Hexagonal Nb5Ni from first principles

Nb5Ni was built from Ti5Ni (P63/mmc) by replacing Ti by Nb.

We optimised the atoms and lattice with plane-wave r2SCAN in VASP, keeping the symmetry. For comparison we relaxed it with PBEsol (VASP) and the machine-learned potential MACE-MPA-0.

Computing times, on virtual CPUs of a shared Intel Xeon server
Method | k-points | One run
r2SCAN (VASP) | 6×6×4 | 3.1 min on 8 CPUs
PBEsol (VASP) | 6×6×4 | 95 s on 4 CPUs
MACE-MPA-0 | n/a | under 1 s on 1 CPU
One run is the wall time to compute the 12-atom cell from scratch, at fixed geometry with those k-points, plus any analysis of its bands, orbitals and charges, which differs between methods.

The properties listed below are for a state with no moment on Ni. The density of states is a broadened average over interpolated bands, and can be 20% or more from the value at the Fermi level itself.

The crystal is hexagonal (P63/mmc). Its primitive cell in POSCAR format:
Nb5Ni
1.0
5.2993 0 0
-2.6497 4.5893 0
0 0 8.5111
Nb Ni
10 2
Direct
0.3333 0.6667 0.0568
0.6667 0.3333 0.9432
0.6667 0.3333 0.5568
0.3333 0.6667 0.4432
0.8309 0.6619 0.25
0.1691 0.3381 0.75
0.1691 0.8309 0.75
0.8309 0.1691 0.25
0.3381 0.1691 0.25
0.6619 0.8309 0.75
0 0 0
0 0 0.5

At 0 K, MACE-MPA-0 finds it unstable, with imaginary vibration in a supercell of 48 atoms (down to 35i cm⁻¹). In r2SCAN it is unstable against its elements.

Property | r2SCAN | PBEsol | MACE-MPA-0
Formation energy (eV/atom) | 0.090 | 0.094 | 0.082
Volume per atom (Å³) | 17.25 | 16.83 | 17.50
Bulk modulus (GPa) | n/a | n/a | 172
Density of states within 0.4 eV of E_F (states/eV per atom) | 1.04 | 1.11 | n/a

It has no band gap in r2SCAN, and the states at the Fermi level are mainly Nb d.